Relaxed structures: Ga2O3

The amount of N in Ga2O3 was varied, by putting it in place of one O atom in cells of 40 and 10 atoms. In each cell the atoms and the lattice relaxed.

N substituting for O in Ga2O3 (R-3c), 4.17% N, spin-polarized, relaxed in r2SCAN:
{"group": "C2", "cell": {"a": 10.693, "b": 10.017, "c": 7.271, "beta": 95.07}, "sites": [["Ga", "4c", 0.104, 0.7498, 0.8929], ["Ga", "4c", 0.105, 0.2496, 0.3918], ["Ga", "4c", 0.1064, 0.7505, 0.3968], ["Ga", "4c", 0.1082, 0.2472, 0.9013], ["Ga", "4c", 0.1438, 0.4995, 0.6055], ["Ga", "4c", 0.1444, 0.0005, 0.6036], ["Ga", "4c", 0.1449, 0.997, 0.1057], ["Ga", "4c", 0.1454, 0.5029, 0.1068], ["N", "2a", 0, 0.4061, 0], ["O", "2a", 0, 0.9019, 0], ["O", "2b", 0, 0.0996, 0.5], ["O", "2b", 0, 0.5984, 0.5], ["O", "4c", 0.0735, 0.3269, 0.6585], ["O", "4c", 0.076, 0.8269, 0.6505], ["O", "4c", 0.0761, 0.6766, 0.1536], ["O", "4c", 0.0765, 0.1701, 0.1517], ["O", "4c", 0.174, 0.424, 0.351], ["O", "4c", 0.1747, 0.5769, 0.8466], ["O", "4c", 0.1748, 0.9239, 0.3492], ["O", "4c", 0.1754, 0.075, 0.8476], ["O", "4c", 0.2473, 0.847, 0.9993], ["O", "4c", 0.2488, 0.1527, 0.5004]]}

N substituting for O in Ga2O3 (R-3c), 4.17% N, spin-polarized, relaxed in PBEsol:
{"group": "C2", "cell": {"a": 10.698, "b": 10.042, "c": 7.293, "beta": 94.89}, "sites": [["Ga", "4c", 0.1042, 0.7497, 0.8926], ["Ga", "4c", 0.1054, 0.2494, 0.3912], ["Ga", "4c", 0.1067, 0.7508, 0.3962], ["Ga", "4c", 0.108, 0.2478, 0.9012], ["Ga", "4c", 0.1436, 0.4997, 0.6058], ["Ga", "4c", 0.1439, 0.5022, 0.1074], ["Ga", "4c", 0.1442, 0.0007, 0.6046], ["Ga", "4c", 0.1449, 0.997, 0.1055], ["N", "2a", 0, 0.4045, 0], ["O", "2a", 0, 0.9014, 0], ["O", "2b", 0, 0.1002, 0.5], ["O", "2b", 0, 0.5989, 0.5], ["O", "4c", 0.073, 0.3269, 0.658], ["O", "4c", 0.0757, 0.8268, 0.6502], ["O", "4c", 0.0758, 0.6767, 0.1532], ["O", "4c", 0.0763, 0.1699, 0.1516], ["O", "4c", 0.1744, 0.4241, 0.3517], ["O", "4c", 0.1746, 0.5765, 0.847], ["O", "4c", 0.1751, 0.9242, 0.3494], ["O", "4c", 0.1758, 0.0752, 0.8482], ["O", "4c", 0.2474, 0.8475, 0.9988], ["O", "4c", 0.2489, 0.1524, 0.5006]]}

N substituting for O in Ga2O3 (R-3c), 16.7% N, spin-polarized, relaxed in r2SCAN:
10
Lattice="5.0822 0 0 -2.5411 -4.3187 0.0752 0 2.957 -4.542" pbc="T T T"
Ga 2.54 1.526 -4.218
N 3.489 0.058 -3.369
O 0.792 1.365 -3.403
O 0.792 -1.248 -3.335
Ga 2.54 -1.409 -2.52
Ga 0.025 -0.019 -1.955
O 1.747 -2.748 -1.141
O -0.991 -1.42 -1.098
O 1.747 -0.092 -1.054
Ga 0.025 -2.821 -0.241

N substituting for O in Ga2O3 (R-3c), 16.7% N, spin-polarized, relaxed in PBEsol:
10
Lattice="5.084 0 0 -2.542 -4.3427 0.0629 0 2.9609 -4.525" pbc="T T T"
Ga 2.549 1.52 -4.192
N 3.508 0.049 -3.362
O 0.795 1.356 -3.386
O 0.795 -1.258 -3.339
Ga 2.549 -1.421 -2.533
Ga 0.015 -0.017 -1.951
O 1.742 -2.761 -1.148
O -1 -1.431 -1.1
O 1.742 -0.102 -1.051
Ga 0.015 -2.845 -0.248
